Crystal record: Sn2ZrSeTe5 (P3m1)

Sn2ZrSeTe5 was modelled from Hf2ZrSeTe5 (P3m1; itself made from HfTe2 by substitution) by replacing Hf by Sn.

Structure relaxed by r2SCAN+D3(BJ) in the program VASP. Also run on that structure: the hybrid HSE06+D3(BJ) (VASP) and the hybrid HSE12s (VASP). Relaxed separately: rev-vdW-DF2 (VASP).

Computing times, on virtual CPUs of a shared AMD EPYC server
Method | k-points | One run
r2SCAN+D3(BJ) (VASP) | 9×9×2 | not given
r2SCAN+D3(BJ) (GPAW) | 9×9×2 | 3.1 min on 8 CPUs
rev-vdW-DF2 (VASP) | 9×9×2 | not given
HSE06+D3(BJ) (VASP) | 8×8×2 | not given
HSE12s (VASP) | 8×8×2 | not given
One run is the wall time to compute the 9-atom cell from scratch, at fixed geometry with those k-points, plus any analysis of its bands, orbitals and charges, which differs between methods. HSE06+D3(BJ) (VASP) takes its exact exchange from every second k-point along each axis.

HSE06+D3(BJ) tends to make a metal's bands too wide and its moments too large, so a GGA is often nearer to measurement. HSE12s tends to make a metal's bands too wide and its moments too large, so a GGA is often nearer to measurement. HSE12s is a refit of the screened hybrid HSE06, with more exact exchange of half the range. The density of states is a broadened average over interpolated bands, and can be 20% or more from the value at the Fermi level itself.

data_Sn2ZrSeTe5
_symmetry_space_group_name_H-M 'P3m1'
_symmetry_Int_Tables_number 156
_cell_length_a 4.022
_cell_length_b 4.022
_cell_length_c 19.922
_cell_angle_alpha 90
_cell_angle_beta 90
_cell_angle_gamma 120
loop_
_atom_site_label
_atom_site_fract_x
_atom_site_fract_y
_atom_site_fract_z
Se1 0.3333 0.6667 0.4187
Zr1 0 0 0.0016
Te1 0.3333 0.6667 0.0897
Te2 0.6667 0.3333 0.2531
Te3 0.6667 0.3333 0.5711
Te4 0.3333 0.6667 0.7504
Te5 0.6667 0.3333 0.9134
Sn1 0 0 0.3415
Sn2 0 0 0.6605

Property | Method and value
Formation energy (eV/atom) | r2SCAN+D3(BJ) gives −0.482, rev-vdW-DF2 gives −0.386
Volume per atom (Å³) | r2SCAN+D3(BJ) gives 31.01, rev-vdW-DF2 gives 30.36
Density of states at E_F (states/eV per atom) | r2SCAN+D3(BJ) gives 0.22, HSE06+D3(BJ) gives 0.13, rev-vdW-DF2 gives 0.43, HSE12s gives 0.14

It has no band gap in r2SCAN+D3(BJ), and the states at the Fermi level are mainly Te p. It has none in HSE06+D3(BJ) or HSE12s either.